Relaxed structures: V2Al3

One point defect at a time was put into V2Al3: Al vacancy (14-fold site); V vacancy; Al-on-V antisite. The perfect cell has 30 atoms. Its lattice was held, and the atoms relaxed.

A neutral Al vacancy (14-fold site) in V2Al3 (C2/m), 30-atom cell, relaxed in r2SCAN:
29
Lattice="0.1333 -5.0679 4.6384 -0.1333 -5.0679 -4.6384 9.1462 0 -0.0123" pbc="T T T"
Al 6.353 -5.153 -3.657
V 8.326 -3.459 -2.87
V 3.752 -5.073 -2.841
V 8.314 -6.757 -2.67
V 5.312 -6.757 -1.824
V 5.282 -3.426 -1.823
V 0.709 -5.04 -1.733
Al 7.242 -8.463 -0.974
Al 2.687 -6.757 -0.996
Al 7.242 -5.052 -0.974
Al 2.691 -3.382 -1.039
Al 8.979 -3.164 -0.121
Al 8.979 -0.215 -0.121
Al 4.611 -8.435 0.019
Al 0.009 -6.757 0.044
Al 4.611 -5.079 0.019
Al 4.554 -1.689 -0.049
Al 1.866 -8.569 0.959
Al 1.866 -4.946 0.959
Al 6.486 -3.293 0.981
Al 6.53 -6.757 1.135
Al 1.88 -1.689 1.056
V 3.838 -6.757 1.824
V 8.459 -4.987 1.768
V 3.886 -3.374 1.798
V 0.978 -6.757 2.656
V 5.415 -5.021 2.816
V 0.842 -3.407 2.906
Al 2.825 -5.065 3.599

A neutral Al vacancy (14-fold site) in V2Al3 (C2/m), 30-atom cell, relaxed in PBEsol:
29
Lattice="0.1349 -5.0198 4.6506 -0.1349 -5.0198 -4.6506 9.1457 0 -0.0093" pbc="T T T"
Al 6.354 -5.104 -3.664
V 8.343 -3.444 -2.883
V 3.756 -5.026 -2.849
V 8.313 -6.693 -2.667
V 5.305 -6.693 -1.856
V 5.268 -3.412 -1.826
V 0.701 -4.988 -1.731
Al 7.235 -8.369 -0.98
Al 2.683 -6.693 -1.009
Al 7.235 -5.017 -0.98
Al 2.689 -3.358 -1.047
Al 8.951 -3.105 -0.142
Al 4.562 -1.673 -0.055
Al 8.951 -0.241 -0.142
Al 4.623 -8.33 0.031
Al 0.011 -6.693 0.048
Al 4.623 -5.056 0.031
Al 1.869 -8.501 0.964
Al 1.869 -4.885 0.964
Al 6.489 -3.263 0.987
Al 1.879 -1.673 1.07
Al 6.56 -6.693 1.219
V 8.478 -4.922 1.767
V 3.891 -3.34 1.802
V 3.831 -6.693 1.857
V 0.987 -6.693 2.638
V 5.403 -4.954 2.825
V 0.836 -3.378 2.92
Al 2.824 -5.008 3.603

A neutral V vacancy in V2Al3 (C2/m), 30-atom cell, relaxed in r2SCAN:
29
Lattice="0.1333 -5.0679 4.6384 -0.1333 -5.0679 -4.6384 9.1462 0 -0.0123" pbc="T T T"
Al 6.364 -5.068 -3.481
V 8.29 -6.745 -2.768
V 3.745 -5.068 -2.754
V 8.29 -3.391 -2.768
V 5.289 -6.762 -1.73
V 0.704 -5.068 -1.733
V 5.289 -3.374 -1.73
Al 7.199 -8.559 -1.084
Al 7.199 -1.577 -1.084
Al 2.7 -6.835 -0.986
Al 2.7 -3.3 -0.986
Al 7.269 -5.068 -0.901
Al 4.581 -8.646 -0.121
Al 4.581 -1.49 -0.121
Al 0.001 -6.85 -0.003
Al 4.543 -5.068 0.024
Al 0.001 -3.286 -0.003
Al 1.922 -5.068 0.936
Al 1.904 -8.529 1.039
Al 6.426 -6.846 0.986
Al 6.426 -3.29 0.986
Al 1.904 -1.606 1.039
V 3.851 -6.847 1.749
V 8.528 -5.068 1.733
V 3.851 -3.288 1.749
V 0.875 -6.749 2.77
V 0.875 -3.387 2.77
Al 2.774 -5.068 3.494
Al 9.258 -5.068 4.616

A neutral V vacancy in V2Al3 (C2/m), 30-atom cell, relaxed in PBEsol:
29
Lattice="0.1349 -5.0198 4.6506 -0.1349 -5.0198 -4.6506 9.1457 0 -0.0093" pbc="T T T"
Al 6.371 -5.02 -3.468
V 8.293 -6.68 -2.751
V 3.758 -5.02 -2.75
V 8.293 -3.36 -2.751
V 5.284 -6.702 -1.724
V 0.704 -5.02 -1.73
V 5.284 -3.338 -1.724
Al 7.191 -8.49 -1.096
Al 7.191 -1.55 -1.096
Al 2.697 -6.783 -0.993
Al 2.697 -3.256 -0.993
Al 7.269 -5.02 -0.895
Al 4.584 -8.587 -0.137
Al 4.584 -1.452 -0.137
Al 9.142 -6.805 -0.012
Al 4.542 -5.02 0.028
Al 9.142 -3.235 -0.012
Al 1.92 -5.02 0.931
Al 6.425 -6.786 1.004
Al 6.425 -3.254 1.004
Al 1.912 -8.454 1.056
Al 1.912 -1.586 1.056
V 3.856 -6.797 1.743
V 8.531 -5.02 1.736
V 3.856 -3.242 1.743
V 0.87 -6.682 2.763
V 0.87 -3.358 2.763
Al 2.76 -5.02 3.472
Al 9.263 -5.02 4.636

A neutral Al-on-V antisite in V2Al3 (C2/m), 30-atom cell, relaxed in r2SCAN:
30
Lattice="0.1333 -5.0679 4.6384 -0.1333 -5.0679 -4.6384 9.1462 0 -0.0123" pbc="T T T"
Al -0.122 -5.068 -4.63
Al 6.334 -5.068 -3.496
V 8.29 -6.741 -2.823
V 8.29 -3.395 -2.823
V 3.699 -5.068 -2.727
V 0.717 -5.068 -1.762
V 5.269 -6.795 -1.726
V 5.269 -3.341 -1.726
Al 7.304 -8.448 -1.044
Al 2.674 -6.834 -0.984
Al 2.674 -3.302 -0.984
Al 7.304 -1.688 -1.044
Al 7.252 -5.068 -0.946
Al 4.521 -8.596 -0.018
Al 0.039 -6.796 0.017
Al 4.527 -5.068 -0.016
Al 0.039 -3.34 0.017
Al 4.521 -1.54 -0.018
Al 6.45 -6.915 0.927
Al 6.45 -3.22 0.927
Al 1.911 -5.068 0.981
Al 1.9 -8.487 1.054
Al 1.9 -1.648 1.054
V 3.834 -6.817 1.746
V 8.421 -5.068 1.748
V 3.834 -3.319 1.746
Al 5.606 -5.068 2.587
V 0.838 -6.741 2.809
V 0.838 -3.394 2.809
Al 2.76 -5.068 3.538

A neutral Al-on-V antisite in V2Al3 (C2/m), 30-atom cell, relaxed in PBEsol:
30
Lattice="0.1349 -5.0198 4.6506 -0.1349 -5.0198 -4.6506 9.1457 0 -0.0093" pbc="T T T"
Al -0.122 -5.02 -4.646
Al 6.338 -5.02 -3.478
V 8.293 -6.67 -2.808
V 8.293 -3.37 -2.808
V 3.711 -5.02 -2.719
V 0.715 -5.02 -1.764
V 5.265 -6.738 -1.72
V 5.265 -3.301 -1.72
Al 7.304 -8.37 -1.053
Al 7.304 -1.669 -1.053
Al 2.67 -6.778 -0.993
Al 2.67 -3.261 -0.993
Al 7.251 -5.02 -0.935
Al 4.518 -8.531 -0.017
Al 0.041 -6.747 0.019
Al 4.525 -5.02 -0.016
Al 0.041 -3.293 0.019
Al 4.518 -1.509 -0.017
Al 6.454 -6.87 0.936
Al 6.454 -3.17 0.936
Al 1.909 -5.02 0.978
Al 1.904 -8.418 1.069
Al 1.904 -1.621 1.069
V 3.836 -6.758 1.747
V 3.836 -3.282 1.747
V 8.418 -5.02 1.755
Al 5.606 -5.02 2.577
V 0.835 -6.68 2.796
V 0.835 -3.36 2.796
Al 2.744 -5.02 3.522
